Crystal record: Hf2ScN (R3m)

Hf2ScN was derived from Hf2InN (R3m) by replacing In by Sc.

r2SCAN: meta-GGA DFT (VASP), gave the structure
PBEsol: plane-wave DFT (VASP), relaxed for itself
RPA@r2SCAN: random-phase approximation (VASP), at the r2SCAN geometry
PET-OMAD-S: machine-learned potential, relaxed for itself

Computing times, on virtual CPUs of a shared Intel Xeon server
Method | k-points | One run
r2SCAN (VASP) | 14×14×14 | 4.9 min on 2 CPUs
PBEsol (VASP) | 14×14×14 | 3.2 min on 1 CPU
RPA@r2SCAN (VASP) | n/a | 90 min on 16 CPUs
PET-OMAD-S | n/a | under 1 s on 1 CPU
One run is the wall time to compute the 4-atom cell from scratch, at fixed geometry with those k-points, plus any analysis of its bands, orbitals and charges, which differs between methods. The RPA's time for a cell covers about twenty starts of its program, on the primitive cell and several k-meshes, which count as one run.

The RPA's numerical error is about 5 meV per atom in a crystal with a clear gap and 15 in one without, or at times three times that, so it doesn't resolve smaller differences. The Fermi velocity is from interpolated bands, which at times puts it 10 to 20% too low. The density of states is a broadened average over interpolated bands, and can be 20% or more from the value at the Fermi level itself.

The crystal is trigonal (R3m). Its primitive cell in fractional coordinates:
a, b, c = 3.226, 3.226, 8.034 Å; α, β, γ = 101.58°, 90°, 120°
N 0.6112 0.2223 0.8335
Sc 0.4438 0.8877 0.3315
Hf 0.9978 0.9956 0.9934
Hf 0.224 0.448 0.6719

At 0 K, PET-OMAD-S finds no imaginary vibration in a supercell of 64 atoms.

Property | r2SCAN | PBEsol | RPA@r2SCAN | PET-OMAD-S
Formation energy (eV/atom) | −0.993 | −0.981 | −0.866 | −0.983
Volume per atom (Å³) | 17.60 | 17.20 | n/a | 17.18
Bulk modulus (GPa) | n/a | n/a | n/a | 114
Density of states at E_F (states/eV per atom) | 0.72 | 0.82 | n/a | n/a
Mean Fermi velocity (10⁵ m/s) | 2.6 | 2.3 | n/a | n/a

It has no band gap in r2SCAN, and the states at the Fermi level are mainly Hf d and Sc d.